Relaxed structures: TiFe2Co5

Films of TiFe2Co5 with (100) faces were cut to different thicknesses. Each has the bulk's composition, and bare surfaces. Indices refer to the conventional cell of the ordered crystal (I4/mmm). On the tetragonal axes of the simpler crystal in which Ti and Co aren't told apart, (100) is of the type {110}. The in-plane lattice was held at the bulk's, and all atoms relaxed.

The (100) surface of TiFe2Co5 (I4/mmm), 3.9 Å film, spin-polarized, relaxed in r2SCAN (doubtful):
16
Lattice="11.7726 0 0 0 3.9937 0 0 0 14.9268" pbc="T T F"
Ti 5.886 1.997 6.125
Fe 2.868 1.997 6.449
Fe 8.905 1.997 6.449
Co 4.281 0 6.51
Co 7.492 0 6.51
Co 1.354 0 6.73
Co 10.418 0 6.73
Co 0 1.997 6.716
Co 5.886 0 8.21
Co 4.532 1.997 8.197
Co 7.241 1.997 8.197
Co 1.606 1.997 8.417
Co 10.167 1.997 8.417
Fe 3.019 0 8.478
Fe 8.754 0 8.478
Ti 0 0 8.802

The (100) surface of TiFe2Co5 (I4/mmm), 3.9 Å film, spin-polarized, relaxed in PBEsol (doubtful):
16
Lattice="12.0234 0 0 0 3.8524 0 0 0 14.9268" pbc="T T F"
Ti 6.012 1.926 6.191
Fe 2.965 1.926 6.449
Fe 9.058 1.926 6.449
Co 4.375 0 6.575
Co 7.648 0 6.575
Co 1.396 0 6.739
Co 10.627 0 6.739
Co 0 1.926 6.697
Co 6.012 0 8.229
Co 4.616 1.926 8.188
Co 7.408 1.926 8.188
Co 1.637 1.926 8.352
Co 10.387 1.926 8.352
Fe 3.046 0 8.478
Fe 8.977 0 8.478
Ti 0 0 8.736

The (100) surface of TiFe2Co5 (I4/mmm), 5.8 Å film, spin-polarized, relaxed in r2SCAN (doubtful):
24
Lattice="11.7726 0 0 0 3.9937 0 0 0 16.8535" pbc="T T F"
Ti 5.886 1.997 6.233
Fe 2.952 1.997 6.43
Fe 8.821 1.997 6.43
Co 1.449 0 6.467
Co 10.323 0 6.467
Co 0 1.997 6.505
Co 4.379 0 6.587
Co 7.393 0 6.587
Ti 0 0 8.427
Fe 2.923 0 8.427
Co 5.886 0 8.427
Fe 8.85 0 8.427
Co 1.571 1.997 8.427
Co 4.447 1.997 8.427
Co 7.326 1.997 8.427
Co 10.201 1.997 8.427
Co 4.379 0 10.267
Co 7.393 0 10.267
Co 0 1.997 10.349
Co 1.449 0 10.387
Co 10.323 0 10.387
Fe 2.952 1.997 10.424
Fe 8.821 1.997 10.424
Ti 5.886 1.997 10.62

The (100) surface of TiFe2Co5 (I4/mmm), 5.8 Å film, spin-polarized, relaxed in PBEsol (doubtful):
24
Lattice="12.0234 0 0 0 3.8524 0 0 0 16.8535" pbc="T T F"
Fe 2.948 1.926 6.417
Fe 9.075 1.926 6.417
Co 1.46 0 6.534
Co 10.563 0 6.534
Co 0 1.926 6.534
Ti 6.012 1.926 6.593
Co 4.37 0 6.674
Co 7.654 0 6.674
Ti 0 0 8.427
Fe 2.901 0 8.427
Co 6.012 0 8.427
Fe 9.123 0 8.427
Co 1.579 1.926 8.427
Co 4.324 1.926 8.427
Co 7.699 1.926 8.427
Co 10.444 1.926 8.427
Co 4.37 0 10.179
Co 7.654 0 10.179
Co 1.46 0 10.319
Co 10.563 0 10.319
Co 0 1.926 10.319
Ti 6.012 1.926 10.26
Fe 2.948 1.926 10.436
Fe 9.075 1.926 10.436

The (100) surface of TiFe2Co5 (I4/mmm), 7.7 Å film, spin-polarized, relaxed in r2SCAN (doubtful):
32
Lattice="11.7726 0 0 0 3.9937 0 0 0 18.7803" pbc="T T F"
Ti 5.886 1.997 6.246
Fe 2.871 1.997 6.382
Fe 8.901 1.997 6.382
Co 1.398 0 6.476
Co 4.29 0 6.498
Co 7.482 0 6.498
Co 10.375 0 6.476
Co 0 1.997 6.53
Co 5.886 0 8.284
Co 4.355 1.997 8.316
Co 7.417 1.997 8.316
Fe 2.92 0 8.384
Fe 8.853 0 8.384
Ti 0 0 8.481
Co 1.526 1.997 8.451
Co 10.246 1.997 8.451
Co 4.36 0 10.329
Co 7.412 0 10.329
Ti 5.886 1.997 10.299
Fe 2.966 1.997 10.396
Fe 8.806 1.997 10.396
Co 1.531 0 10.464
Co 10.242 0 10.464
Co 0 1.997 10.497
Co 5.886 0 12.25
Co 1.596 1.997 12.282
Co 4.489 1.997 12.305
Co 7.284 1.997 12.305
Co 10.177 1.997 12.282
Fe 3.015 0 12.398
Fe 8.758 0 12.398
Ti 0 0 12.534

The (100) surface of TiFe2Co5 (I4/mmm), 7.7 Å film, spin-polarized, relaxed in PBEsol (doubtful):
32
Lattice="12.0234 0 0 0 3.8524 0 0 0 18.7803" pbc="T T F"
Fe 2.739 1.926 6.419
Fe 9.284 1.926 6.419
Ti 6.012 1.926 6.54
Co 4.195 0 6.575
Co 7.828 0 6.575
Co 1.325 0 6.693
Co 10.698 0 6.693
Co 0 1.926 6.696
Co 6.012 0 8.139
Co 4.279 1.926 8.26
Co 7.744 1.926 8.26
Fe 2.904 0 8.417
Fe 9.12 0 8.417
Co 1.521 1.926 8.575
Co 10.503 1.926 8.575
Ti 0 0 8.807
Ti 6.012 1.926 9.973
Co 4.491 0 10.206
Co 7.533 0 10.206
Fe 3.108 1.926 10.364
Fe 8.915 1.926 10.364
Co 1.732 0 10.52
Co 10.291 0 10.52
Co 0 1.926 10.641
Co 6.012 0 12.085
Co 4.687 1.926 12.087
Co 7.337 1.926 12.087
Ti 0 0 12.24
Co 1.816 1.926 12.205
Co 10.207 1.926 12.205
Fe 3.273 0 12.361
Fe 8.751 0 12.361

The (100) surface of TiFe2Co5 (I4/mmm), 9.6 Å film, spin-polarized, relaxed in r2SCAN (doubtful):
40
Lattice="11.7726 0 0 0 3.9937 0 0 0 20.7071" pbc="T T F"
Ti 5.886 1.997 6.182
Co 1.423 0 6.444
Co 10.349 0 6.444
Fe 2.906 1.997 6.35
Fe 8.867 1.997 6.35
Co 4.342 0 6.479
Co 7.431 0 6.479
Co 0 1.997 6.495
Fe 2.963 0 8.344
Co 5.886 0 8.306
Fe 8.809 0 8.344
Co 4.408 1.997 8.309
Co 7.365 1.997 8.309
Ti 0 0 8.437
Co 1.568 1.997 8.395
Co 10.205 1.997 8.395
Co 1.591 0 10.354
Co 4.391 0 10.354
Co 7.381 0 10.354
Co 10.182 0 10.354
Co 0 1.997 10.354
Fe 2.975 1.997 10.354
Ti 5.886 1.997 10.354
Fe 8.798 1.997 10.354
Ti 0 0 12.27
Co 1.568 1.997 12.312
Co 10.205 1.997 12.312
Fe 2.963 0 12.363
Co 5.886 0 12.401
Fe 8.809 0 12.363
Co 4.408 1.997 12.398
Co 7.365 1.997 12.398
Co 4.342 0 14.228
Co 7.431 0 14.228
Co 0 1.997 14.212
Co 1.423 0 14.263
Co 10.349 0 14.263
Fe 2.906 1.997 14.357
Fe 8.867 1.997 14.357
Ti 5.886 1.997 14.525

The (100) surface of TiFe2Co5 (I4/mmm), 9.6 Å film, spin-polarized, relaxed in PBEsol (doubtful):
40
Lattice="12.0234 0 0 0 3.8524 0 0 0 20.7071" pbc="T T F"
Fe 2.949 1.926 6.396
Ti 6.012 1.926 6.421
Fe 9.075 1.926 6.396
Co 1.438 0 6.644
Co 4.424 0 6.595
Co 7.599 0 6.595
Co 10.586 0 6.644
Co 0 1.926 6.691
Fe 3.029 0 8.372
Co 6.012 0 8.397
Fe 8.994 0 8.372
Co 4.429 1.926 8.37
Co 7.594 1.926 8.37
Co 1.655 1.926 8.454
Co 10.368 1.926 8.454
Ti 0 0 8.656
Co 1.737 0 10.354
Co 4.462 0 10.354
Co 7.561 0 10.354
Co 10.286 0 10.354
Co 0 1.926 10.354
Fe 3.063 1.926 10.354
Ti 6.012 1.926 10.354
Fe 8.961 1.926 10.354
Ti 0 0 12.052
Fe 3.029 0 12.335
Co 6.012 0 12.31
Fe 8.994 0 12.335
Co 1.655 1.926 12.253
Co 4.429 1.926 12.337
Co 7.594 1.926 12.337
Co 10.368 1.926 12.253
Co 0 1.926 14.016
Co 1.438 0 14.063
Co 4.424 0 14.112
Co 7.599 0 14.112
Co 10.586 0 14.063
Fe 2.949 1.926 14.311
Ti 6.012 1.926 14.286
Fe 9.075 1.926 14.311
